Relaxed structures: GaAl3Sb4

In GaAl3Sb4, every Ga atom was replaced by B or In. Each began in the structure of GaAl3Sb4, and the atoms and the lattice relaxed within its symmetry.

GaAl3Sb4 (P-4m2), relaxed in PBEsol (VASP):
{"group": "P-4m2", "cell": {"a": 4.358, "c": 12.282}, "sites": [["Al", "1d", 0, 0, 0.5], ["Al", "2f", 0.5, 0.5, 0.2489], ["Ga", "1a", 0, 0, 0], ["Sb", "2g", 0, 0.5, 0.1236], ["Sb", "2g", 0, 0.5, 0.6256]]}

GaAl3Sb4 (P-4m2), relaxed in SCAN (VASP):
{"group": "P-4m2", "cell": {"a": 4.36, "c": 12.293}, "sites": [["Al", "1d", 0, 0, 0.5], ["Al", "2f", 0.5, 0.5, 0.2488], ["Ga", "1a", 0, 0, 0], ["Sb", "2g", 0, 0.5, 0.1238], ["Sb", "2g", 0, 0.5, 0.6256]]}

BAl3Sb4 (P-4m2), relaxed in PBEsol (VASP):
{"group": "P-4m2", "cell": {"a": 4.171, "c": 12.093}, "sites": [["Al", "1d", 0, 0, 0.5], ["Al", "2f", 0.5, 0.5, 0.2346], ["B", "1a", 0, 0, 0], ["Sb", "2g", 0, 0.5, 0.1005], ["Sb", "2g", 0, 0.5, 0.6328]]}

BAl3Sb4 (P-4m2), relaxed in LDA (GPAW):
{"group": "P-4m2", "cell": {"a": 4.124, "c": 11.965}, "sites": [["Al", "1d", 0, 0, 0.5], ["Al", "2f", 0.5, 0.5, 0.2346], ["B", "1a", 0, 0, 0], ["Sb", "2g", 0, 0.5, 0.1005], ["Sb", "2g", 0, 0.5, 0.6328]]}

BAl3Sb4 (P-4m2), relaxed in SCAN (VASP):
{"group": "P-4m2", "cell": {"a": 4.182, "c": 12.094}, "sites": [["Al", "1d", 0, 0, 0.5], ["Al", "2f", 0.5, 0.5, 0.2353], ["B", "1a", 0, 0, 0], ["Sb", "2g", 0, 0.5, 0.1018], ["Sb", "2g", 0, 0.5, 0.6324]]}

InAl3Sb4 (P-4m2), relaxed in PBEsol (VASP):
{"group": "P-4m2", "cell": {"a": 4.426, "c": 12.484}, "sites": [["Al", "1d", 0, 0, 0.5], ["Al", "2f", 0.5, 0.5, 0.2567], ["In", "1a", 0, 0, 0], ["Sb", "2g", 0, 0.5, 0.1366], ["Sb", "2g", 0, 0.5, 0.6216]]}

InAl3Sb4 (P-4m2), relaxed in LDA (GPAW):
{"group": "P-4m2", "cell": {"a": 4.376, "c": 12.337}, "sites": [["Al", "1d", 0, 0, 0.5], ["Al", "2f", 0.5, 0.5, 0.2564], ["In", "1a", 0, 0, 0], ["Sb", "2g", 0, 0.5, 0.1361], ["Sb", "2g", 0, 0.5, 0.6218]]}

InAl3Sb4 (P-4m2), relaxed in SCAN (VASP):
{"group": "P-4m2", "cell": {"a": 4.424, "c": 12.505}, "sites": [["Al", "1d", 0, 0, 0.5], ["Al", "2f", 0.5, 0.5, 0.2564], ["In", "1a", 0, 0, 0], ["Sb", "2g", 0, 0.5, 0.1363], ["Sb", "2g", 0, 0.5, 0.6218]]}

InAl3Sb4 (P-4m2), held on the lattice of GaAl3Sb4, relaxed in PBEsol (VASP):
{"group": "P-4m2", "cell": {"a": 4.358, "c": 12.282}, "sites": [["Al", "1d", 0, 0, 0.5], ["Al", "2f", 0.5, 0.5, 0.2568], ["In", "1a", 0, 0, 0], ["Sb", "2g", 0, 0.5, 0.1368], ["Sb", "2g", 0, 0.5, 0.6216]]}

InAl3Sb4 (P-4m2), held on the lattice of GaAl3Sb4, relaxed in SCAN (VASP):
{"group": "P-4m2", "cell": {"a": 4.36, "c": 12.293}, "sites": [["Al", "1d", 0, 0, 0.5], ["Al", "2f", 0.5, 0.5, 0.2564], ["In", "1a", 0, 0, 0], ["Sb", "2g", 0, 0.5, 0.1364], ["Sb", "2g", 0, 0.5, 0.6218]]}
